Crystal record: BaNiIn (P63/mmc)

This crystal was built from BaNiZn (P63/mmc) by replacing Zn by In.

How was it computed?
The geometry is from r2SCAN (our DFT code, 500 eV cutoff) under symmetry constraints. Values from PBEsol (our DFT code) follow a separate relaxation.

Computing times, on virtual CPUs of a shared AMD EPYC server
Method | k-points | One run
r2SCAN (our DFT code) | 11×11×4 | 59 s on 1 CPU
PBEsol (our DFT code) | 11×11×4 | 35 s on 1 CPU
r2SCAN+rVV10 (our DFT code) | 11×11×4 | 43 s on 1 CPU
HSE06 (our DFT code) | 9×9×3 | 62 s on 6 CPUs
HSE03 (our DFT code) | 9×9×3 | 55 s on 6 CPUs
PBEsol+DMFT (w2dynamics) | 10×10×4 | not given
One run is the wall time to compute the 6-atom cell from scratch, at fixed geometry with those k-points, plus any analysis of its bands, orbitals and charges, which differs between methods. DMFT's k-points and times are for primitive cells, which can have fewer atoms, and one run covers its bands and all the iterations of its loop.

The properties listed below are for a state with no moment on Ni. The plasma energy is the unscreened one, from the bands' slopes on the Fermi surface, which was sampled on a fine grid of its own, and not on the k-mesh. It is not the plasmon's energy, which is shifted by transitions between bands. Among metals that have been measured, Drude fits to optical data mostly come within 10% of such values for simple and noble metals. They are up to about 40% lower for transition metals and their compounds, and lower still for strongly correlated ones. The mean over directions is a root mean square. The product ρλ of resistivity and mean free path follows from the Fermi surface alone, which was sampled on a fine grid of its own, and not on the k-mesh. It assumes one mean free path λ for all electrons, and gives neither ρ nor λ by itself. The smaller it is, the less resistivity a thin film's or wire's surfaces add. As a guide to real films it is rough: among metals that have been measured, fits to resistivity against thickness match it for some, and are larger for most, at times tenfold. The mean over directions is a harmonic one.

Where are the atoms?
The crystal is hexagonal (P63/mmc). Its primitive cell in fractional coordinates:
a, b, c = 4.497, 4.497, 9.889 Å; α, β, γ = 90°, 90°, 120°
Ni 0.3333 0.6667 0.25
Ni 0.6667 0.3333 0.75
In 0.3333 0.6667 0.75
In 0.6667 0.3333 0.25
Ba 0 0 0
Ba 0 0 0.5

What does the calculation predict?
Property | Method and value
Formation energy (eV/atom) | r2SCAN gives −0.161, PBEsol gives −0.126
Volume per atom (Å³) | r2SCAN gives 28.86, PBEsol gives 27.30
Drude plasma energy (mean over directions), in eV | r2SCAN gives 4.08, PBEsol gives 4.21
Resistivity times mean free path, ρλ (mean over directions), in 10⁻¹⁶ Ω m² | r2SCAN gives 16.0, PBEsol gives 15.0

It has no band gap in r2SCAN, and the states at the Fermi level are mainly In p and Ni d. It has none in HSE06 or HSE03 either. Dynamical mean-field theory (PBEsol+DMFT in w2dynamics; U = 8.5 eV and J = 0.93 eV on Ni d) describes the paramagnet at 600 K. Such results depend on U and J. The paramagnet is a Fermi liquid. It has a mass enhancement of 1.2 and no large unscreened d moment.

What is known of its stability?
At 0 K, PBEsol finds almost no stiffness against one strain, though PBEsol in the program VASP finds no imaginary vibration at the zone centre.